Monoclinic CsHgBrCl2 from first principles

This crystal was modelled from CsHgBrI2 (P21/m) by replacing I by Cl.

Method
Our DFT code relaxed the cell in r2SCAN, with our DFT code's soft PAW datasets, plane waves to 500 eV, Gaussian smearing of 0.02 eV. That geometry also served for the hybrid HSE06 (our DFT code). A copy was also relaxed with PBEsol (our DFT code).

Computing times, on virtual CPUs of a shared AMD EPYC server
Method | k-points | One run
r2SCAN (our DFT code) | 3×4×3 | 69 s on 1 CPU
PBEsol (our DFT code) | 3×4×3 | 34 s on 1 CPU
LAK (VASP) | 3×4×3 | not given
DSH (VASP) | 2×2×2 | not given
HSE06 (our DFT code) | 2×2×2 | 54 s on 1 CPU
One run is the wall time to compute the 10-atom cell from scratch, at fixed geometry with those k-points, plus any analysis of its bands, orbitals and charges, which differs between methods. One run of DSH (VASP) leaves out the run for its permittivity.

An atom moved by 1.9 Å as the cell relaxed, so its bonds may not be those that it was built with. The cell's proportions changed by 29% as it relaxed. Spin-orbit coupling is left out of the properties listed below, though the crystal holds Hg. The formation energy's elemental references include the Br2 molecule.

Structure
The crystal is monoclinic, P21/m (No. 11), with a = 7.954 Å, b = 6.051 Å, c = 9.475 Å, β = 113.3°. Its sites are Br 2e (0.958, 1/4, 0.165); Cl 2e (0.492, 1/4, 0.339), 2e (0.604, 3/4, 0.125); Cs 2e (0.242, 3/4, 0.262); Hg 2e (0.634, 1/4, 0.154).

Properties
Property | r2SCAN | HSE06 | PBEsol
Band gap (eV) | 3.29 | 4.08 | 2.79
Formation energy (eV/atom) | −1.374 | n/a | −1.227
Volume per atom (Å³) | 41.89 | n/a | 40.28
Bulk modulus (GPa) | n/a | n/a | 9
Harmonic-mean electron mass (m_e) | 0.730 | n/a | 0.659

The hybrid DSH in the program VASP disagrees on the band gap, giving 6.25 eV. OptB88-vdW in the program VASP has no result, as its relaxation didn't settle in 14 steps. r2SCAN+D3(BJ) in our DFT code has no result, as its relaxation didn't settle in 14 steps.

Stability
At 0 K, r2SCAN finds a vibration that is very soft or unstable.